Relaxed structures: LaAlTa2O8

The amount of F in LaAlTa2O8 was varied, by putting it in place of one O atom (site 4 of 8) in cells of 48, 24 and 12 atoms. In each cell the atoms and the lattice relaxed.

LaAlTa2O8 (Cm), relaxed in r2SCAN+D3(BJ):
{"group": "Cm", "cell": {"a": 14.945, "b": 3.857, "c": 5.638, "beta": 100.78}, "sites": [["Al", "2a", 0.2794, 0.5, 0.4452], ["La", "2a", 0.1877, 0, 0.8971], ["O", "2a", 0.033, 0.5, 0.937], ["O", "2a", 0.095, 0, 0.2541], ["O", "2a", 0.1798, 0.5, 0.5942], ["O", "2a", 0.2121, 0.5, 0.1509], ["O", "2a", 0.2959, 0, 0.4776], ["O", "2a", 0.3458, 0, 0.9763], ["O", "2a", 0.3911, 0.5, 0.6516], ["O", "2a", 0.4873, 0, 0.4538], ["Ta", "2a", 0.0811, 0.5, 0.2938], ["Ta", "2a", 0.412, 0, 0.7353]]}

LaAlTa2O8 (Cm), relaxed in revPBE0:
{"group": "Cm", "cell": {"a": 15.229, "b": 3.87, "c": 5.7, "beta": 101.57}, "sites": [["Al", "2a", 0.2218, 0, 0.5546], ["La", "2a", 0.3096, 0.5, 0.0937], ["O", "2a", 0.0081, 0.5, 0.5366], ["O", "2a", 0.1096, 0, 0.3533], ["O", "2a", 0.1563, 0.5, 0.0406], ["O", "2a", 0.2016, 0.5, 0.5351], ["O", "2a", 0.2907, 0, 0.8478], ["O", "2a", 0.318, 0, 0.4042], ["O", "2a", 0.4042, 0.5, 0.7408], ["O", "2a", 0.4725, 0, 0.053], ["Ta", "2a", 0.0886, 0.5, 0.2708], ["Ta", "2a", 0.419, 0, 0.7028]]}

F substituting for O (site 4 of 8) in LaAlTa2O8 (Cm), 3.12% F, relaxed in r2SCAN:
48
Lattice="-6.9308 -1.9355 4.9001 -7.4847 5.8103 -0.7292 -0.5532 -7.7477 -5.632" pbc="T T T"
O -2.823 -5.839 -5.709
O -9.459 -1.952 -4.54
Ta -1.699 -5.819 -4.257
O -5.091 -3.888 -3.862
O -1.953 -3.871 -3.856
F -7.91 -3.894 -3.302
O -7.927 0.047 -3.311
O -3.296 -5.792 -2.972
O -3.313 -1.959 -3.032
Al -3.529 -3.88 -2.886
Al -3.547 -7.713 -2.828
Ta -6.429 -7.754 -2.253
Ta -6.45 0.009 -2.267
Ta -6.294 -3.874 -2.196
O -6.273 -1.943 -2.16
O -6.253 -5.802 -2.097
O -11.888 -1.894 -2.006
O -6.172 1.937 -2.03
O -4.454 -3.847 -1.339
O -4.435 -0.072 -1.278
O -9.674 -3.844 -0.85
O -9.822 0.031 -0.754
La -11.982 -3.852 -0.63
La -12.106 -0.008 -0.537
O -6.954 -7.745 -0.331
O -6.889 -3.823 -0.307
O -6.999 -0.067 -0.341
O -7.084 3.879 -0.337
O -2.476 -1.961 -0.071
La -4.554 1.909 0.093
La -4.83 -1.913 0.226
Ta -8.794 3.869 0.565
Ta -8.623 -3.864 0.653
Ta -8.668 0 0.678
O -12.017 -1.923 1.059
O -8.913 -1.938 1.109
O -12.016 1.941 1.074
O -8.911 1.95 1.106
O -4.523 0 1.794
O -10.237 -0.004 1.985
O -10.223 3.88 1.991
Al -10.494 -1.96 2.076
Al -10.491 1.93 2.083
O -7.337 -3.871 2.324
O -7.337 -0.024 2.306
Ta -13.367 1.938 2.678
O -5.611 -1.939 3.567
O -11.347 1.94 3.642

F substituting for O (site 4 of 8) in LaAlTa2O8 (Cm), 3.12% F, relaxed in PBEsol:
48
Lattice="-6.9607 -1.9329 4.9013 -7.4864 5.8015 -0.6865 -0.5252 -7.7359 -5.5899" pbc="T T T"
O -2.802 -5.824 -5.688
O -9.45 -1.949 -4.466
Ta -1.681 -5.81 -4.222
O -5.096 -3.878 -3.822
O -1.932 -3.864 -3.811
F -7.904 -3.883 -3.228
O -7.928 0.034 -3.235
O -3.307 -5.784 -2.966
O -3.317 -1.953 -3.025
Al -3.522 -3.871 -2.853
Al -3.542 -7.706 -2.795
Ta -6.411 -7.744 -2.189
Ta -6.433 0.011 -2.209
Ta -6.279 -3.87 -2.144
O -6.241 -1.938 -2.088
O -6.224 -5.795 -2.036
O -6.151 1.933 -1.966
O -11.88 -1.887 -1.917
O -4.438 -3.842 -1.291
O -4.425 -0.069 -1.234
O -9.669 -3.839 -0.823
O -9.822 0.029 -0.734
La -11.94 -3.845 -0.56
La -12.075 -0.002 -0.461
O -6.969 -7.724 -0.287
O -6.893 -3.815 -0.266
O -7.004 -0.071 -0.297
O -7.111 3.865 -0.299
O -2.502 -1.961 -0.083
La -4.528 1.901 0.133
La -4.829 -1.912 0.245
Ta -8.817 3.862 0.598
Ta -8.623 -3.857 0.692
Ta -8.674 0 0.712
O -12.054 -1.922 1.098
O -12.051 1.943 1.116
O -8.926 1.945 1.145
O -8.924 -1.934 1.15
O -4.557 -0.008 1.793
O -10.276 -0.005 1.991
O -10.251 3.873 2.024
Al -10.518 -1.954 2.109
Al -10.516 1.926 2.119
O -7.362 -0.021 2.34
O -7.357 -3.86 2.353
Ta -13.379 1.935 2.747
O -5.613 -1.936 3.604
O -11.369 1.931 3.69

F substituting for O (site 4 of 8) in LaAlTa2O8 (Cm), 3.12% F, relaxed in r2SCAN+D3(BJ):
48
Lattice="-6.902 -1.9324 4.8944 -7.4407 5.8025 -0.7096 -0.5378 -7.7378 -5.6079" pbc="T T T"
O -2.786 -5.848 -5.703
O -9.383 -1.951 -4.493
Ta -1.677 -5.815 -4.242
O -5.065 -3.889 -3.834
Al -10.954 -1.904 -3.516
F -7.88 -3.908 -3.254
O -7.893 0.065 -3.263
O -3.278 -5.785 -2.968
O -3.301 -1.958 -3.029
Al -3.497 -3.876 -2.868
Ta -6.385 -7.742 -2.225
Ta -6.254 -3.867 -2.168
O -6.245 -1.941 -2.151
Ta -6.407 0.01 -2.236
O -6.211 -5.795 -2.049
O -11.804 -1.899 -1.967
O -6.13 1.935 -1.991
O -4.414 -3.838 -1.32
O -4.398 -0.075 -1.258
O -9.63 -3.828 -0.847
O -9.758 0.033 -0.755
La -11.946 -3.848 -0.579
La -12.042 -0.01 -0.505
O -6.888 -7.754 -0.295
O -6.838 -3.807 -0.277
O -6.937 -0.076 -0.308
O -7.01 3.887 -0.3
O -2.443 -1.95 -0.098
La -4.533 1.909 0.109
La -4.793 -1.909 0.251
Ta -8.736 3.866 0.572
Ta -8.582 -3.857 0.653
Ta -8.619 0.001 0.686
O -8.839 -5.799 1.036
O -11.959 -1.917 1.082
O -8.86 -1.934 1.123
O -11.96 1.933 1.094
O -8.859 1.95 1.109
O -4.509 0.008 1.798
O -10.192 -0.002 1.983
O -10.185 3.875 1.973
Al -10.433 -1.956 2.092
Al -10.43 1.931 2.096
O -7.324 -3.881 2.344
O -7.318 -0.008 2.327
Ta -13.298 1.934 2.697
O -5.593 -1.937 3.55
O -11.275 1.944 3.655

F substituting for O (site 4 of 8) in LaAlTa2O8 (Cm), 3.12% F, relaxed in HSE06:
48
Lattice="-6.9605 -1.9311 4.8829 -7.5319 5.7972 -0.7479 -0.5709 -7.7307 -5.6341" pbc="T T T"
O -2.855 -5.81 -5.679
O -9.545 -1.947 -4.556
Ta -1.718 -5.805 -4.24
O -5.123 -3.886 -3.886
O -1.977 -3.859 -3.839
F -7.939 -3.898 -3.346
O -7.959 0.049 -3.346
O -3.342 -1.952 -3.053
O -3.311 -5.777 -2.951
Al -3.572 -3.869 -2.903
Al -3.593 -7.693 -2.845
Ta -6.474 -7.736 -2.269
Ta -6.493 0.009 -2.29
Ta -6.339 -3.865 -2.222
O -6.306 -1.938 -2.189
O -6.276 -5.787 -2.098
O -11.987 -1.896 -2.043
O -6.211 1.93 -2.027
O -4.502 -3.827 -1.358
O -4.488 -0.081 -1.299
O -9.695 -3.838 -0.856
La -11.972 -3.842 -0.677
O -9.878 0.01 -0.74
La -12.145 0 -0.6
O -7.039 -7.726 -0.37
O -7.072 -0.087 -0.377
O -7.194 3.871 -0.389
O -6.942 -3.794 -0.339
O -2.532 -1.951 -0.04
La -4.543 1.897 0.053
La -4.878 -1.911 0.205
Ta -8.871 3.861 0.547
Ta -8.655 -3.855 0.653
Ta -8.712 -0.003 0.676
O -12.079 -1.906 1.016
O -12.081 1.929 1.036
O -8.963 -1.936 1.115
O -8.98 1.943 1.082
O -4.541 0 1.775
Al -10.566 -1.955 2.042
O -10.277 -0.005 1.992
Al -10.566 1.92 2.05
O -10.271 3.868 1.998
O -7.349 -3.872 2.289
O -7.35 -0.008 2.273
Ta -13.442 1.933 2.647
O -5.644 -1.935 3.543
O -11.435 1.938 3.606

F substituting for O (site 4 of 8) in LaAlTa2O8 (Cm), 6.25% F, spin-polarized, relaxed in r2SCAN:
24
Lattice="-0.5566 -3.8888 -5.6238 0.5584 -3.8817 5.6188 -7.4862 1.9439 -0.7331" pbc="T T T"
O -5.068 -3.913 -3.866
O -1.942 -3.908 -3.839
O -3.337 -1.962 -3.026
Al -3.522 -3.891 -2.873
F -0.401 -5.842 -2.565
O -0.457 -1.926 -2.551
Ta -6.445 0 -2.252
O -6.235 -1.946 -2.155
Ta -6.296 -3.888 -2.148
O -4.438 -3.864 -1.328
O -4.439 -0.02 -1.272
O -6.9 -3.832 -0.299
O -7.045 -0.075 -0.331
O -2.193 -5.79 -0.112
O -2.454 -1.966 -0.082
La -4.449 -5.842 0.165
La -4.816 -1.92 0.196
Ta -1.284 -1.952 1.285
Ta -1.137 -5.812 1.409
O -4.521 -3.857 1.771
O -1.421 -3.861 1.846
O -2.721 -1.923 2.719
Al -3.01 -3.878 2.796
O -5.688 -1.939 3.525

F substituting for O (site 4 of 8) in LaAlTa2O8 (Cm), 6.25% F, spin-polarized, relaxed in PBEsol:
24
Lattice="-0.5321 -3.8843 -5.5863 0.5347 -3.8771 5.5812 -7.4814 1.9424 -0.6966" pbc="T T T"
O -5.067 -3.909 -3.828
O -1.923 -3.902 -3.811
O -3.338 -1.959 -3.009
Al -3.51 -3.89 -2.841
F -0.394 -5.828 -2.538
O -0.448 -1.931 -2.528
Ta -6.423 0 -2.197
Ta -6.276 -3.885 -2.101
O -6.199 -1.944 -2.097
O -4.42 -3.863 -1.282
O -4.427 -0.015 -1.23
O -6.908 -3.826 -0.267
O -7.048 -0.075 -0.297
O -2.207 -5.78 -0.122
O -2.464 -1.965 -0.098
La -4.433 -5.834 0.199
La -4.793 -1.919 0.208
Ta -1.293 -1.95 1.276
Ta -1.146 -5.804 1.403
O -4.543 -3.852 1.767
O -1.423 -3.857 1.842
O -2.74 -1.922 2.701
Al -3.023 -3.867 2.79
O -5.688 -1.936 3.541

F substituting for O (site 4 of 8) in LaAlTa2O8 (Cm), 6.25% F, spin-polarized, relaxed in r2SCAN+D3(BJ):
24
Lattice="-0.541 -3.8846 -5.5997 0.5426 -3.8774 5.5946 -7.4391 1.9416 -0.7137" pbc="T T T"
O -5.036 -3.906 -3.836
O -1.915 -3.903 -3.823
O -3.317 -1.96 -3.015
Al -3.487 -3.885 -2.851
F -0.416 -5.838 -2.539
O -0.468 -1.921 -2.524
Ta -6.4 0 -2.224
Ta -6.252 -3.884 -2.124
O -6.2 -1.945 -2.131
O -4.395 -3.859 -1.307
O -4.397 -0.02 -1.253
O -6.841 -3.835 -0.268
O -6.975 -0.071 -0.296
O -2.189 -5.784 -0.125
O -2.428 -1.962 -0.103
La -4.452 -5.836 0.183
La -4.784 -1.918 0.214
Ta -1.274 -1.949 1.276
Ta -1.136 -5.806 1.394
O -4.505 -3.855 1.774
O -1.411 -3.857 1.832
O -2.72 -1.921 2.694
Al -2.99 -3.875 2.792
O -5.659 -1.936 3.526

F substituting for O (site 4 of 8) in LaAlTa2O8 (Cm), 12.5% F, spin-polarized, relaxed in r2SCAN (doubtful):
12
Lattice="0 -3.8998 0 -0.5566 0 -5.6225 7.4245 1.9499 0.7385" pbc="T T T"
O 0.015 -1.95 -5.143
O 4.557 0 -5.022
La 2.201 0 -4.704
Ta 5.646 0 -3.582
O 2.39 -1.95 -3.114
O 5.513 -1.95 -3.097
O 4.15 0 -2.241
Al 3.932 -1.95 -2.126
F 6.942 0 -1.786
Ta 1.161 -1.95 -1.404
O 1.159 0 -1.396
O 3.059 -1.95 -0.563

F substituting for O (site 4 of 8) in LaAlTa2O8 (Cm), 12.5% F, spin-polarized, relaxed in PBEsol:
12
Lattice="0 -3.8989 0 -0.523 0 -5.5756 7.4109 1.9494 0.6894" pbc="T T T"
O 0.038 -1.949 -5.098
O 4.56 0 -5.034
La 2.234 0 -4.683
Ta 5.655 0 -3.595
O 2.385 -1.949 -3.111
O 5.527 -1.949 -3.113
O 4.15 0 -2.261
Al 3.943 -1.949 -2.138
F 6.938 0 -1.793
Ta 1.184 -1.949 -1.388
O 1.186 0 -1.376
O 3.073 -1.949 -0.561

F substituting for O (site 4 of 8) in LaAlTa2O8 (Cm), 12.5% F, spin-polarized, relaxed in r2SCAN+D3(BJ):
12
Lattice="0 -3.8943 0 -0.5446 0 -5.5949 7.3857 1.9471 0.7228" pbc="T T T"
O 0.041 -1.947 -5.104
O 4.549 0 -5.028
La 2.192 0 -4.677
Ta 5.625 0 -3.582
O 2.377 -1.947 -3.102
O 5.496 -1.947 -3.094
O 4.123 0 -2.251
Al 3.922 -1.947 -2.12
F 6.889 0 -1.775
Ta 1.156 -1.947 -1.399
O 1.15 0 -1.391
O 3.055 -1.947 -0.559

F substituting for O (site 4 of 8) in LaAlTa2O8 (Cm), 12.5% F, spin-polarized, relaxed in revPBE0:
12
Lattice="0 -3.8983 0 -0.5848 0 -5.6731 7.523 1.9491 0.7727" pbc="T T T"
O -0.057 -1.949 -5.216
O 4.586 0 -4.995
La 2.256 0 -4.755
Ta 5.702 0 -3.577
O 2.425 -1.949 -3.149
O 5.558 -1.949 -3.094
O 4.214 0 -2.218
Al 3.956 -1.949 -2.142
F 7.062 0 -1.795
Ta 1.17 -1.949 -1.409
O 1.178 0 -1.401
O 3.071 -1.949 -0.57

F substituting for O (site 4 of 8) in LaAlTa2O8 (Cm), 12.5% F, spin-polarized, relaxed in HSE06:
12
Lattice="0 -3.8889 0 -0.5668 0 -5.6276 7.4679 1.9445 0.7483" pbc="T T T"
O -0.025 -1.944 -5.16
O 4.568 0 -4.989
La 2.237 0 -4.723
Ta 5.673 0 -3.568
O 2.408 -1.944 -3.127
O 5.531 -1.944 -3.086
O 4.182 0 -2.223
Al 3.94 -1.944 -2.131
F 6.994 0 -1.785
Ta 1.168 -1.944 -1.403
O 1.176 0 -1.394
O 3.064 -1.944 -0.565
